Relaxed structures: PbS

In PbS, a fraction x of the Pb atoms was replaced by Zn. Every composition used one cell of 8 atoms with 4 of these sites, and the atoms and the lattice relaxed.

PbS (Fm-3m), relaxed in r2SCAN (VASP):
{"group": "Fm-3m", "cell": {"a": 5.975}, "sites": [["Pb", "4a", 0, 0, 0], ["S", "4b", 0, 0, 0.5]]}

ZnPb3S4 (Pm-3m), unstable to distortion according to a learned potential, relaxed in PBEsol (Quantum ESPRESSO):
{"group": "Pm-3m", "cell": {"a": 5.729}, "sites": [["Pb", "3c", 0, 0.5, 0.5], ["S", "1b", 0.5, 0.5, 0.5], ["S", "3d", 0, 0, 0.5], ["Zn", "1a", 0, 0, 0]]}

ZnPbS2 (P4/mmm), relaxed in r2SCAN (VASP):
{"group": "P4/mmm", "cell": {"a": 3.96, "c": 5.571}, "sites": [["Pb", "1d", 0.5, 0.5, 0.5], ["S", "1b", 0, 0, 0.5], ["S", "1c", 0.5, 0.5, 0], ["Zn", "1a", 0, 0, 0]]}

ZnPbS2 (P4/mmm), relaxed in PBEsol (Quantum ESPRESSO):
{"group": "P4/mmm", "cell": {"a": 3.915, "c": 5.508}, "sites": [["Pb", "1d", 0.5, 0.5, 0.5], ["S", "1b", 0, 0, 0.5], ["S", "1c", 0.5, 0.5, 0], ["Zn", "1a", 0, 0, 0]]}

Zn3PbS4 (Pm-3m), unstable to distortion according to a learned potential, relaxed in PBEsol (Quantum ESPRESSO):
{"group": "Pm-3m", "cell": {"a": 5.274}, "sites": [["Pb", "1b", 0.5, 0.5, 0.5], ["S", "1a", 0, 0, 0], ["S", "3c", 0, 0.5, 0.5], ["Zn", "3d", 0, 0, 0.5]]}
